Relaxed structures: In3Se2S

One point defect at a time was put into In3Se2S: Se vacancy (site 1 of 4); In-on-Se antisite (site 4 of 4). The perfect cell has 48 atoms. Its lattice was held, and the atoms relaxed.

In3Se2S (P3m1), relaxed in r2SCAN+D3(BJ):
{"group": "P3m1", "cell": {"a": 3.974, "c": 24.959}, "sites": [["In", "1a", 0, 0, 0.0073], ["In", "1a", 0, 0, 0.8956], ["In", "1b", "1/3", "2/3", 0.2138], ["In", "1b", "1/3", "2/3", 0.3256], ["In", "1c", "2/3", "1/3", 0.5548], ["In", "1c", "2/3", "1/3", 0.6663], ["S", "1a", 0, 0, 0.1696], ["S", "1c", "2/3", "1/3", 0.0514], ["Se", "1a", 0, 0, 0.3773], ["Se", "1b", "1/3", "2/3", 0.5032], ["Se", "1b", "1/3", "2/3", 0.718], ["Se", "1c", "2/3", "1/3", 0.8439]]}

In3Se2S (P3m1), relaxed in rVV10:
{"group": "P3m1", "cell": {"a": 4.062, "c": 24.738}, "sites": [["In", "1a", 0, 0, 0.1057], ["In", "1a", 0, 0, 0.991], ["In", "1b", "1/3", "2/3", 0.6731], ["In", "1b", "1/3", "2/3", 0.7878], ["In", "1c", "2/3", "1/3", 0.3322], ["In", "1c", "2/3", "1/3", 0.4467], ["S", "1a", 0, 0, 0.8328], ["S", "1c", "2/3", "1/3", 0.9461], ["Se", "1a", 0, 0, 0.62], ["Se", "1b", "1/3", "2/3", 0.2791], ["Se", "1b", "1/3", "2/3", 0.4997], ["Se", "1c", "2/3", "1/3", 0.1588]]}

In3Se2S (P3m1), relaxed in r2SCAN+D3(BJ)-ATM:
{"group": "P3m1", "cell": {"a": 3.978, "c": 25.069}, "sites": [["In", "1a", 0, 0, 0.0071], ["In", "1a", 0, 0, 0.8958], ["In", "1b", "1/3", "2/3", 0.214], ["In", "1b", "1/3", "2/3", 0.3254], ["In", "1c", "2/3", "1/3", 0.555], ["In", "1c", "2/3", "1/3", 0.6661], ["S", "1a", 0, 0, 0.1701], ["S", "1c", "2/3", "1/3", 0.051], ["Se", "1a", 0, 0, 0.3768], ["Se", "1b", "1/3", "2/3", 0.5036], ["Se", "1b", "1/3", "2/3", 0.7176], ["Se", "1c", "2/3", "1/3", 0.8444]]}

A neutral Se vacancy (site 1 of 4) in In3Se2S (P3m1), 48-atom cell, relaxed in r2SCAN+D3(BJ):
{"group": "P3m1", "cell": {"a": 7.948, "c": 24.959}, "sites": [["In", "1a", 0, 0, 0.1042], ["In", "1a", 0, 0, 0.9922], ["In", "1b", "1/3", "2/3", 0.3366], ["In", "1b", "1/3", "2/3", 0.4486], ["In", "1c", "2/3", "1/3", 0.6719], ["In", "1c", "2/3", "1/3", 0.7833], ["In", "3d", 0.0001, 0.5, 0.1045], ["In", "3d", 0.0001, 0.5001, 0.9927], ["In", "3d", 0.1493, 0.2985, 0.6709], ["In", "3d", 0.1641, 0.3282, 0.7843], ["In", "3d", 0.3334, 0.1667, 0.3352], ["In", "3d", 0.3337, 0.1669, 0.4467], ["S", "1a", 0, 0, 0.8315], ["S", "1b", "1/3", "2/3", 0.9484], ["S", "3d", 0.0002, 0.5001, 0.8273], ["S", "3d", 0.3339, 0.1669, 0.9484], ["Se", "1b", "1/3", "2/3", 0.1563], ["Se", "1c", "2/3", "1/3", 0.2835], ["Se", "1c", "2/3", "1/3", 0.4984], ["Se", "3d", 0.004, 0.502, 0.6229], ["Se", "3d", 0.1653, 0.3305, 0.4992], ["Se", "3d", 0.1674, 0.3348, 0.284], ["Se", "3d", 0.333, 0.1665, 0.1562]]}

A neutral Se vacancy (site 1 of 4) in In3Se2S (P3m1), 48-atom cell, relaxed in rVV10:
{"group": "P3m1", "cell": {"a": 8.124, "c": 24.738}, "sites": [["In", "1a", 0, 0, 0.1054], ["In", "1a", 0, 0, 0.9904], ["In", "1b", "1/3", "2/3", 0.3353], ["In", "1b", "1/3", "2/3", 0.4506], ["In", "1c", "2/3", "1/3", 0.6702], ["In", "1c", "2/3", "1/3", 0.7846], ["In", "3d", 0.0001, 0.5001, 0.9909], ["In", "3d", 0.0002, 0.5001, 0.1058], ["In", "3d", 0.1492, 0.2984, 0.6694], ["In", "3d", 0.1645, 0.3291, 0.7862], ["In", "3d", 0.3334, 0.1667, 0.3336], ["In", "3d", 0.3338, 0.1669, 0.4481], ["S", "1a", 0, 0, 0.8338], ["S", "1b", "1/3", "2/3", 0.9458], ["S", "3d", 0.334, 0.167, 0.9459], ["S", "3d", 0.5003, 0.0006, 0.83], ["Se", "1b", "1/3", "2/3", 0.1591], ["Se", "1c", "2/3", "1/3", 0.2804], ["Se", "1c", "2/3", "1/3", 0.5011], ["Se", "3d", 0.0039, 0.5019, 0.62], ["Se", "3d", 0.1649, 0.3298, 0.5022], ["Se", "3d", 0.1676, 0.3352, 0.2811], ["Se", "3d", 0.333, 0.1665, 0.1589]]}

A neutral Se vacancy (site 1 of 4) in In3Se2S (P3m1), 48-atom cell, relaxed in r2SCAN+D3(BJ)-ATM:
{"group": "P3m1", "cell": {"a": 7.956, "c": 25.069}, "sites": [["In", "1a", 0, 0, 0.104], ["In", "1a", 0, 0, 0.9925], ["In", "1b", "1/3", "2/3", 0.3367], ["In", "1b", "1/3", "2/3", 0.4483], ["In", "1c", "2/3", "1/3", 0.6721], ["In", "1c", "2/3", "1/3", 0.7831], ["In", "3d", 0.0001, 0.5001, 0.1043], ["In", "3d", 0.0001, 0.5001, 0.9929], ["In", "3d", 0.1495, 0.299, 0.6712], ["In", "3d", 0.1641, 0.3283, 0.7842], ["In", "3d", 0.3334, 0.1667, 0.3355], ["In", "3d", 0.3337, 0.1669, 0.4465], ["S", "1a", 0, 0, 0.8311], ["S", "1b", "1/3", "2/3", 0.9488], ["S", "3d", 0.0001, 0.5001, 0.827], ["S", "3d", 0.3338, 0.1669, 0.9489], ["Se", "1b", "1/3", "2/3", 0.1558], ["Se", "1c", "2/3", "1/3", 0.284], ["Se", "1c", "2/3", "1/3", 0.498], ["Se", "3d", 0.004, 0.502, 0.6234], ["Se", "3d", 0.1654, 0.3308, 0.4987], ["Se", "3d", 0.1673, 0.3347, 0.2845], ["Se", "3d", 0.3331, 0.1665, 0.1557]]}

A neutral In-on-Se antisite (site 4 of 4) in In3Se2S (P3m1), 48-atom cell, spin-polarized, relaxed in r2SCAN+D3(BJ):
{"group": "P3m1", "cell": {"a": 7.948, "c": 24.959}, "sites": [["In", "1a", 0, 0, 0.5235], ["In", "1a", 0, 0, 0.6763], ["In", "1a", 0, 0, 0.7875], ["In", "1b", "1/3", "2/3", 0.1041], ["In", "1b", "1/3", "2/3", 0.9923], ["In", "1c", "2/3", "1/3", 0.3338], ["In", "1c", "2/3", "1/3", 0.4454], ["In", "3d", 0.0001, 0.5001, 0.6722], ["In", "3d", 0.0007, 0.5003, 0.7844], ["In", "3d", 0.1618, 0.3237, 0.4462], ["In", "3d", 0.1685, 0.337, 0.3338], ["In", "3d", 0.3332, 0.1666, 0.9924], ["In", "3d", 0.3334, 0.1667, 0.1042], ["S", "1b", "1/3", "2/3", 0.8288], ["S", "1c", "2/3", "1/3", 0.9481], ["S", "3d", 0.1666, 0.3332, 0.9479], ["S", "3d", 0.3356, 0.1678, 0.8291], ["Se", "1a", 0, 0, 0.2835], ["Se", "1b", "1/3", "2/3", 0.6206], ["Se", "1c", "2/3", "1/3", 0.1557], ["Se", "3d", 0.0007, 0.5003, 0.4968], ["Se", "3d", 0.1667, 0.3333, 0.1557], ["Se", "3d", 0.3271, 0.1636, 0.6204], ["Se", "3d", 0.501, 0.002, 0.2812]]}

A neutral In-on-Se antisite (site 4 of 4) in In3Se2S (P3m1), 48-atom cell, spin-polarized, relaxed in rVV10:
{"group": "P3m1", "cell": {"a": 8.124, "c": 24.738}, "sites": [["In", "1a", 0, 0, 0.5263], ["In", "1a", 0, 0, 0.6782], ["In", "1a", 0, 0, 0.7921], ["In", "1b", "1/3", "2/3", 0.1052], ["In", "1b", "1/3", "2/3", 0.9905], ["In", "1c", "2/3", "1/3", 0.3311], ["In", "1c", "2/3", "1/3", 0.4457], ["In", "3d", 0.0012, 0.5006, 0.7877], ["In", "3d", 0.0015, 0.5007, 0.6723], ["In", "3d", 0.1614, 0.3228, 0.4458], ["In", "3d", 0.1685, 0.3369, 0.3301], ["In", "3d", 0.3332, 0.1666, 0.9907], ["In", "3d", 0.3334, 0.1667, 0.1053], ["S", "1b", "1/3", "2/3", 0.833], ["S", "1c", "2/3", "1/3", 0.9457], ["S", "3d", 0.1666, 0.3331, 0.9454], ["S", "3d", 0.3363, 0.1682, 0.8332], ["Se", "1a", 0, 0, 0.2785], ["Se", "1b", "1/3", "2/3", 0.6188], ["Se", "1c", "2/3", "1/3", 0.1581], ["Se", "3d", 0.0012, 0.5006, 0.4981], ["Se", "3d", 0.1667, 0.3333, 0.1581], ["Se", "3d", 0.3261, 0.1631, 0.6197], ["Se", "3d", 0.5016, 0.0033, 0.2765]]}

A neutral In-on-Se antisite (site 4 of 4) in In3Se2S (P3m1), 48-atom cell, spin-polarized, relaxed in r2SCAN+D3(BJ)-ATM:
{"group": "P3m1", "cell": {"a": 7.956, "c": 25.069}, "sites": [["In", "1a", 0, 0, 0.5232], ["In", "1a", 0, 0, 0.6762], ["In", "1a", 0, 0, 0.7871], ["In", "1b", "1/3", "2/3", 0.1039], ["In", "1b", "1/3", "2/3", 0.9924], ["In", "1c", "2/3", "1/3", 0.3341], ["In", "1c", "2/3", "1/3", 0.4453], ["In", "3d", 0.0001, 0.5, 0.6722], ["In", "3d", 0.0006, 0.5003, 0.7841], ["In", "3d", 0.162, 0.324, 0.4461], ["In", "3d", 0.1685, 0.3371, 0.3341], ["In", "3d", 0.3332, 0.1666, 0.9926], ["In", "3d", 0.3334, 0.1667, 0.104], ["S", "1b", "1/3", "2/3", 0.8282], ["S", "1c", "2/3", "1/3", 0.9485], ["S", "3d", 0.1666, 0.3332, 0.9483], ["S", "3d", 0.3354, 0.1677, 0.8285], ["Se", "1a", 0, 0, 0.2842], ["Se", "1b", "1/3", "2/3", 0.621], ["Se", "1c", "2/3", "1/3", 0.1552], ["Se", "3d", 0.0006, 0.5003, 0.4965], ["Se", "3d", 0.1667, 0.3333, 0.1552], ["Se", "3d", 0.3273, 0.1637, 0.6208], ["Se", "3d", 0.501, 0.002, 0.2818]]}
